Relaxed structures: Li

Films of Li with (001) faces were cut to different thicknesses. Each has the bulk's composition, and bare surfaces. The in-plane lattice was held at the bulk's, and all atoms relaxed.

The (001) surface of Li (Fm-3m), 4.3 Å film, relaxed in PBEsol (VASP):
2
Lattice="3.0485 0 0 0 3.0485 0 0 0 15.1556" pbc="T T F"
Li 1.524 1.524 6.509
Li 0 0 8.647

The (001) surface of Li (Fm-3m), 8.6 Å film, relaxed in PBEsol (VASP):
4
Lattice="3.0485 0 0 0 3.0485 0 0 0 19.4669" pbc="T T F"
Li 1.524 1.524 6.467
Li 0 0 8.631
Li 1.524 1.524 10.836
Li 0 0 13

The (001) surface of Li (Fm-3m), 12.9 Å film, relaxed in PBEsol (VASP):
6
Lattice="3.0485 0 0 0 3.0485 0 0 0 23.7782" pbc="T T F"
Li 1.524 1.524 6.47
Li 0 0 8.615
Li 1.524 1.524 10.798
Li 0 0 12.98
Li 1.524 1.524 15.163
Li 0 0 17.308

The (001) surface of Li (Fm-3m), 17.2 Å film, relaxed in PBEsol (VASP):
8
Lattice="3.0485 0 0 0 3.0485 0 0 0 28.0895" pbc="T T F"
Li 1.524 1.524 6.482
Li 0 0 8.627
Li 1.524 1.524 10.821
Li 0 0 12.981
Li 1.524 1.524 15.108
Li 0 0 17.269
Li 1.524 1.524 19.463
Li 0 0 21.607
